Relaxed structures: Pd5AgSe

In Pd5AgSe, every Se atom was replaced by S or Te. Each began in the structure of Pd5AgSe, and the atoms and the lattice relaxed within its symmetry.

Pd5AgSe (P4/mmm), relaxed in LDA (VASP):
{"group": "P4/mmm", "cell": {"a": 3.937, "c": 6.935}, "sites": [["Ag", "1c", 0.5, 0.5, 0], ["Pd", "1a", 0, 0, 0], ["Pd", "4i", 0, 0.5, 0.282], ["Se", "1b", 0, 0, 0.5]]}

Pd5AgSe (P4/mmm), relaxed in GAM (VASP):
{"group": "P4/mmm", "cell": {"a": 4.112, "c": 7.22}, "sites": [["Ag", "1c", 0.5, 0.5, 0], ["Pd", "1a", 0, 0, 0], ["Pd", "4i", 0, 0.5, 0.2845], ["Se", "1b", 0, 0, 0.5]]}

Pd5AgSe (P4/mmm), relaxed in optB88-vdW (CP2K):
{"group": "P4/mmm", "cell": {"a": 4.038, "c": 7.256}, "sites": [["Ag", "1c", 0.5, 0.5, 0], ["Pd", "1a", 0, 0, 0], ["Pd", "4i", 0, 0.5, 0.2784], ["Se", "1b", 0, 0, 0.5]]}

Pd5AgS (P4/mmm), relaxed in PBEsol (our DFT code):
{"group": "P4/mmm", "cell": {"a": 3.913, "c": 6.867}, "sites": [["Ag", "1c", 0.5, 0.5, 0], ["Pd", "1a", 0, 0, 0], ["Pd", "4i", 0, 0.5, 0.2951], ["S", "1b", 0, 0, 0.5]]}

Pd5AgS (P4/mmm), relaxed in LDA (VASP):
{"group": "P4/mmm", "cell": {"a": 3.883, "c": 6.81}, "sites": [["Ag", "1c", 0.5, 0.5, 0], ["Pd", "1a", 0, 0, 0], ["Pd", "4i", 0, 0.5, 0.294], ["S", "1b", 0, 0, 0.5]]}

Pd5AgS (P4/mmm), relaxed in GAM (VASP):
{"group": "P4/mmm", "cell": {"a": 4.041, "c": 7.101}, "sites": [["Ag", "1c", 0.5, 0.5, 0], ["Pd", "1a", 0, 0, 0], ["Pd", "4i", 0, 0.5, 0.2969], ["S", "1b", 0, 0, 0.5]]}

Pd5AgS (P4/mmm), relaxed in r2SCAN+rVV10 (VASP):
{"group": "P4/mmm", "cell": {"a": 3.936, "c": 6.929}, "sites": [["Ag", "1c", 0.5, 0.5, 0], ["Pd", "1a", 0, 0, 0], ["Pd", "4i", 0, 0.5, 0.2942], ["S", "1b", 0, 0, 0.5]]}

Pd5AgS (P4/mmm), relaxed in HSE06 (our DFT code):
{"group": "P4/mmm", "cell": {"a": 3.931, "c": 6.99}, "sites": [["Ag", "1c", 0.5, 0.5, 0], ["Pd", "1a", 0, 0, 0], ["Pd", "4i", 0, 0.5, 0.2981], ["S", "1b", 0, 0, 0.5]]}

Pd5AgS (P4/mmm), relaxed in HISS (our DFT code):
{"group": "P4/mmm", "cell": {"a": 3.925, "c": 6.993}, "sites": [["Ag", "1c", 0.5, 0.5, 0], ["Pd", "1a", 0, 0, 0], ["Pd", "4i", 0, 0.5, 0.2988], ["S", "1b", 0, 0, 0.5]]}

Pd5AgS (P4/mmm), relaxed in optB88-vdW (CP2K):
{"group": "P4/mmm", "cell": {"a": 3.996, "c": 7.044}, "sites": [["Ag", "1c", 0.5, 0.5, 0], ["Pd", "1a", 0, 0, 0], ["Pd", "4i", 0, 0.5, 0.2922], ["S", "1b", 0, 0, 0.5]]}

Pd5AgTe (P4/mmm), relaxed in PBEsol (our DFT code) (doubtful: two programs disagree under PBEsol):
{"group": "P4/mmm", "cell": {"a": 3.988, "c": 7.349}, "sites": [["Ag", "1c", 0.5, 0.5, 0], ["Pd", "1a", 0, 0, 0], ["Pd", "4i", 0, 0.5, 0.2664], ["Te", "1b", 0, 0, 0.5]]}

Pd5AgTe (P4/mmm), relaxed in LDA (VASP):
{"group": "P4/mmm", "cell": {"a": 3.941, "c": 7.347}, "sites": [["Ag", "1c", 0.5, 0.5, 0], ["Pd", "1a", 0, 0, 0], ["Pd", "4i", 0, 0.5, 0.2643], ["Te", "1b", 0, 0, 0.5]]}

Pd5AgTe (P4/mmm), relaxed in GAM (VASP):
{"group": "P4/mmm", "cell": {"a": 4.148, "c": 7.455}, "sites": [["Ag", "1c", 0.5, 0.5, 0], ["Pd", "1a", 0, 0, 0], ["Pd", "4i", 0, 0.5, 0.2717], ["Te", "1b", 0, 0, 0.5]]}

Pd5AgTe (P4/mmm), relaxed in r2SCAN+rVV10 (VASP):
{"group": "P4/mmm", "cell": {"a": 4.016, "c": 7.377}, "sites": [["Ag", "1c", 0.5, 0.5, 0], ["Pd", "1a", 0, 0, 0], ["Pd", "4i", 0, 0.5, 0.267], ["Te", "1b", 0, 0, 0.5]]}

Pd5AgTe (P4/mmm), relaxed in HSE06 (our DFT code):
{"group": "P4/mmm", "cell": {"a": 4.052, "c": 7.307}, "sites": [["Ag", "1c", 0.5, 0.5, 0], ["Pd", "1a", 0, 0, 0], ["Pd", "4i", 0, 0.5, 0.2739], ["Te", "1b", 0, 0, 0.5]]}

Pd5AgTe (P4/mmm), relaxed in HISS (our DFT code):
{"group": "P4/mmm", "cell": {"a": 4.071, "c": 7.222}, "sites": [["Ag", "1c", 0.5, 0.5, 0], ["Pd", "1a", 0, 0, 0], ["Pd", "4i", 0, 0.5, 0.2762], ["Te", "1b", 0, 0, 0.5]]}

Pd5AgTe (P4/mmm), relaxed in optB88-vdW (CP2K):
{"group": "P4/mmm", "cell": {"a": 4.032, "c": 7.761}, "sites": [["Ag", "1c", 0.5, 0.5, 0], ["Pd", "1a", 0, 0, 0], ["Pd", "4i", 0, 0.5, 0.2592], ["Te", "1b", 0, 0, 0.5]]}

Pd5AgS (P4/mmm), held on the lattice of Pd5AgSe, relaxed in r2SCAN (our DFT code):
{"group": "P4/mmm", "cell": {"a": 4.004, "c": 7.071}, "sites": [["Ag", "1c", 0.5, 0.5, 0], ["Pd", "1a", 0, 0, 0], ["Pd", "4i", 0, 0.5, 0.2944], ["S", "1b", 0, 0, 0.5]]}

Pd5AgS (P4/mmm), held on the lattice of Pd5AgSe, relaxed in PBEsol (our DFT code):
{"group": "P4/mmm", "cell": {"a": 3.973, "c": 6.977}, "sites": [["Ag", "1c", 0.5, 0.5, 0], ["Pd", "1a", 0, 0, 0], ["Pd", "4i", 0, 0.5, 0.2953], ["S", "1b", 0, 0, 0.5]]}

Pd5AgS (P4/mmm), held on the lattice of Pd5AgSe, relaxed in LDA (VASP):
{"group": "P4/mmm", "cell": {"a": 3.938, "c": 6.935}, "sites": [["Ag", "1c", 0.5, 0.5, 0], ["Pd", "1a", 0, 0, 0], ["Pd", "4i", 0, 0.5, 0.2941], ["S", "1b", 0, 0, 0.5]]}

Pd5AgS (P4/mmm), held on the lattice of Pd5AgSe, relaxed in GAM (VASP):
{"group": "P4/mmm", "cell": {"a": 4.112, "c": 7.219}, "sites": [["Ag", "1c", 0.5, 0.5, 0], ["Pd", "1a", 0, 0, 0], ["Pd", "4i", 0, 0.5, 0.2962], ["S", "1b", 0, 0, 0.5]]}

Pd5AgS (P4/mmm), held on the lattice of Pd5AgSe, relaxed in r2SCAN+rVV10 (VASP):
{"group": "P4/mmm", "cell": {"a": 3.992, "c": 7.05}, "sites": [["Ag", "1c", 0.5, 0.5, 0], ["Pd", "1a", 0, 0, 0], ["Pd", "4i", 0, 0.5, 0.2942], ["S", "1b", 0, 0, 0.5]]}

Pd5AgS (P4/mmm), held on the lattice of Pd5AgSe, relaxed in HSE06 (our DFT code):
{"group": "P4/mmm", "cell": {"a": 3.998, "c": 7.074}, "sites": [["Ag", "1c", 0.5, 0.5, 0], ["Pd", "1a", 0, 0, 0], ["Pd", "4i", 0, 0.5, 0.2985], ["S", "1b", 0, 0, 0.5]]}

Pd5AgS (P4/mmm), held on the lattice of Pd5AgSe, relaxed in HISS (our DFT code):
{"group": "P4/mmm", "cell": {"a": 3.995, "c": 7.061}, "sites": [["Ag", "1c", 0.5, 0.5, 0], ["Pd", "1a", 0, 0, 0], ["Pd", "4i", 0, 0.5, 0.2992], ["S", "1b", 0, 0, 0.5]]}

Pd5AgS (P4/mmm), held on the lattice of Pd5AgSe, relaxed in optB88-vdW (CP2K):
{"group": "P4/mmm", "cell": {"a": 4.038, "c": 7.256}, "sites": [["Ag", "1c", 0.5, 0.5, 0], ["Pd", "1a", 0, 0, 0], ["Pd", "4i", 0, 0.5, 0.2921], ["S", "1b", 0, 0, 0.5]]}
